Relaxed structures: Na2AuBi

In Na2AuBi, every Au atom was replaced by Cu, Ag, In or Hg. Each began in the structure of Na2AuBi, and the atoms and the lattice relaxed within its symmetry.

Na2AuBi (Cmcm), relaxed in BEEF-vdW (VASP):
{"group": "Cmcm", "cell": {"a": 9.538, "b": 7.736, "c": 6.093}, "sites": [["Au", "4a", 0, 0, 0], ["Bi", "4c", 0, 0.3102, 0.75], ["Na", "8g", 0.1812, 0.3255, 0.25]]}

Na2AuBi (Cmcm), relaxed in HSE06 (our DFT code):
{"group": "Cmcm", "cell": {"a": 9.494, "b": 7.715, "c": 5.92}, "sites": [["Au", "4a", 0, 0, 0], ["Bi", "4c", 0, 0.3034, 0.75], ["Na", "8g", 0.1794, 0.3292, 0.25]]}

Na2AuBi (Cmcm), relaxed in HISS (our DFT code):
{"group": "Cmcm", "cell": {"a": 9.5, "b": 7.742, "c": 5.924}, "sites": [["Au", "4a", 0, 0, 0], ["Bi", "4c", 0, 0.2999, 0.75], ["Na", "8g", 0.1792, 0.3328, 0.25]]}

Na2CuBi (Cmcm), relaxed in HSE06 (our DFT code):
{"group": "Cmcm", "cell": {"a": 9.475, "b": 7.833, "c": 5.629}, "sites": [["Bi", "4c", 0, 0.2797, 0.75], ["Cu", "4a", 0, 0, 0], ["Na", "8g", 0.177, 0.3488, 0.25]]}

Na2CuBi (Cmcm), relaxed in HISS (our DFT code):
{"group": "Cmcm", "cell": {"a": 9.481, "b": 7.86, "c": 5.637}, "sites": [["Bi", "4c", 0, 0.2769, 0.75], ["Cu", "4a", 0, 0, 0], ["Na", "8g", 0.1761, 0.3507, 0.25]]}

Na2AgBi (Cmcm), relaxed in PBEsol (our DFT code):
{"group": "Cmcm", "cell": {"a": 9.406, "b": 7.902, "c": 5.759}, "sites": [["Ag", "4a", 0, 0, 0], ["Bi", "4c", 0, 0.3009, 0.75], ["Na", "8g", 0.1806, 0.3419, 0.25]]}

Na2AgBi (Cmcm), relaxed in HSE06 (our DFT code):
{"group": "Cmcm", "cell": {"a": 9.443, "b": 8.064, "c": 5.851}, "sites": [["Ag", "4a", 0, 0, 0], ["Bi", "4c", 0, 0.2965, 0.75], ["Na", "8g", 0.1792, 0.346, 0.25]]}

Na2AgBi (Cmcm), relaxed in HISS (our DFT code):
{"group": "Cmcm", "cell": {"a": 9.455, "b": 8.099, "c": 5.854}, "sites": [["Ag", "4a", 0, 0, 0], ["Bi", "4c", 0, 0.2935, 0.75], ["Na", "8g", 0.1786, 0.3484, 0.25]]}

Na2InBi (Cmcm), relaxed in r2SCAN (our DFT code):
{"group": "Cmcm", "cell": {"a": 9.375, "b": 8.54, "c": 5.85}, "sites": [["Bi", "4c", 0, 0.3352, 0.75], ["In", "4a", 0, 0, 0], ["Na", "8g", 0.1833, 0.337, 0.25]]}

Na2InBi (Cmcm), relaxed in HSE06 (our DFT code):
{"group": "Cmcm", "cell": {"a": 9.416, "b": 8.537, "c": 5.883}, "sites": [["Bi", "4c", 0, 0.335, 0.75], ["In", "4a", 0, 0, 0], ["Na", "8g", 0.1827, 0.3359, 0.25]]}

Na2InBi (Cmcm), relaxed in HISS (our DFT code):
{"group": "Cmcm", "cell": {"a": 9.454, "b": 8.592, "c": 5.839}, "sites": [["Bi", "4c", 0, 0.3302, 0.75], ["In", "4a", 0, 0, 0], ["Na", "8g", 0.1817, 0.3389, 0.25]]}

Na2HgBi (Cmcm), relaxed in BEEF-vdW (VASP) (doubtful: it relaxed to a cell whose proportions differ from the given one's by over 8%):
{"group": "Cmcm", "cell": {"a": 9.182, "b": 8.736, "c": 6.139}, "sites": [["Bi", "4c", 0, 0.3427, 0.75], ["Hg", "4a", 0, 0, 0], ["Na", "8g", 0.1871, 0.3362, 0.25]]}

Na2HgBi (Cmcm), relaxed in r2SCAN (our DFT code):
{"group": "Cmcm", "cell": {"a": 9.239, "b": 8.54, "c": 5.796}, "sites": [["Bi", "4c", 0, 0.3279, 0.75], ["Hg", "4a", 0, 0, 0], ["Na", "8g", 0.1833, 0.3393, 0.25]]}

Na2HgBi (Cmcm), relaxed in HSE06 (our DFT code):
{"group": "Cmcm", "cell": {"a": 9.357, "b": 8.557, "c": 5.787}, "sites": [["Bi", "4c", 0, 0.3241, 0.75], ["Hg", "4a", 0, 0, 0], ["Na", "8g", 0.182, 0.339, 0.25]]}

Na2HgBi (Cmcm), relaxed in HISS (our DFT code):
{"group": "Cmcm", "cell": {"a": 9.403, "b": 8.577, "c": 5.745}, "sites": [["Bi", "4c", 0, 0.3194, 0.75], ["Hg", "4a", 0, 0, 0], ["Na", "8g", 0.1812, 0.3407, 0.25]]}

Na2HgBi (Cmcm), held on the lattice of Na2AuBi, relaxed in PBEsol (our DFT code):
{"group": "Cmcm", "cell": {"a": 9.452, "b": 7.586, "c": 5.844}, "sites": [["Bi", "4c", 0, 0.3469, 0.75], ["Hg", "4a", 0, 0, 0], ["Na", "8g", 0.1871, 0.3141, 0.25]]}

Na2HgBi (Cmcm), held on the lattice of Na2AuBi, relaxed in r2SCAN (our DFT code):
{"group": "Cmcm", "cell": {"a": 9.437, "b": 7.662, "c": 5.919}, "sites": [["Bi", "4c", 0, 0.3445, 0.75], ["Hg", "4a", 0, 0, 0], ["Na", "8g", 0.1841, 0.3146, 0.25]]}

Na2HgBi (Cmcm), held on the lattice of Na2AuBi, relaxed in HSE06 (our DFT code):
{"group": "Cmcm", "cell": {"a": 9.49, "b": 7.702, "c": 5.942}, "sites": [["Bi", "4c", 0, 0.3385, 0.75], ["Hg", "4a", 0, 0, 0], ["Na", "8g", 0.1836, 0.3179, 0.25]]}

Na2HgBi (Cmcm), held on the lattice of Na2AuBi, relaxed in HISS (our DFT code):
{"group": "Cmcm", "cell": {"a": 9.496, "b": 7.73, "c": 5.945}, "sites": [["Bi", "4c", 0, 0.3317, 0.75], ["Hg", "4a", 0, 0, 0], ["Na", "8g", 0.1823, 0.3213, 0.25]]}
